Computed properties of In2GaBSb4 (I-42m)

In2GaBSb4 was built from In2GaAlAs4 (I-42m; itself made from InAs by substitution) by replacing Al by B, then replacing As by Sb.

How was it computed?
r2SCAN: meta-GGA DFT (our DFT code), gave the structure
HSE06: hybrid DFT (VASP), relaxed for itself
PBEsol: plane-wave DFT (our DFT code), relaxed for itself

Computing times, on virtual CPUs of a shared AMD EPYC server
Method | k-points | One run
r2SCAN (our DFT code) | 6×6×6 | 89 s on 1 CPU
r2SCAN (VASP) | 6×6×6 | not given
PBEsol (our DFT code) | 6×6×6 | 57 s on 1 CPU
MS1 (VASP) | 6×6×6 | not given
r2SCAN+SOC (our DFT code) | 6×6×6 | 1.7 min on 2 CPUs
PBEsol0 (our DFT code) | 3×3×3 | 82 s on 1 CPU
HSE06 (VASP) | 3×3×3 | not given
One run is the wall time to compute the 8-atom cell from scratch, at fixed geometry with those k-points, plus any analysis of its bands, orbitals and charges, which differs between methods. Semilocal runs correct the energies, forces and stresses of PBEsol0 (our DFT code) and HSE06 (VASP) for a coarse k-mesh, and a single run's time leaves them out.

Spin-orbit coupling is left out of the properties listed below, though the crystal holds Sb. The hardness isn't simulated, but is estimated as 0.151 times the shear modulus, by Teter's empirical rule. In tests on known covalent crystals, that was typically within 20% of the measured hardness, and at times 50% off. It leaves out the hardening of real samples by alloying, dopants and other defects. The HSE06 k-mesh is coarse, which can put its gap about 0.1 eV off.

Where are the atoms?
The crystal is tetragonal (I-42m). Its primitive cell in extended XYZ format, in Å:
8
Lattice="-3.0474 3.0474 6.1916 3.0474 -3.0474 6.1916 3.0474 3.0474 -6.1916" pbc="T T T"
B 0 0 6.192
Ga 0 0 0
Sb 1.355 -1.355 4.859
Sb -1.355 1.355 4.859
Sb 1.355 1.355 7.525
Sb 1.692 1.692 1.333
In 3.047 0 3.096
In 0 3.047 3.096

What does the calculation predict?
Property | r2SCAN | HSE06 | PBEsol
Band gap (eV) | 0.00 | 0.25 | 0.00
Formation energy (eV/atom) | 0.017 | 0.024 | 0.127
Volume per atom (Å³) | 28.75 | 28.48 | 28.26
Bulk modulus (GPa) | 54 | n/a | 54
Vickers hardness estimate (GPa) | 4.7 | n/a | 4.2
Shear modulus (GPa) | 31 | n/a | 28

It has no band gap in r2SCAN. The hybrid PBEsol0 in our DFT code disagrees on the band gap, giving 0.93 eV.

What is known of its stability?
At 0 K, PBEsol finds no imaginary vibration at the zone centre.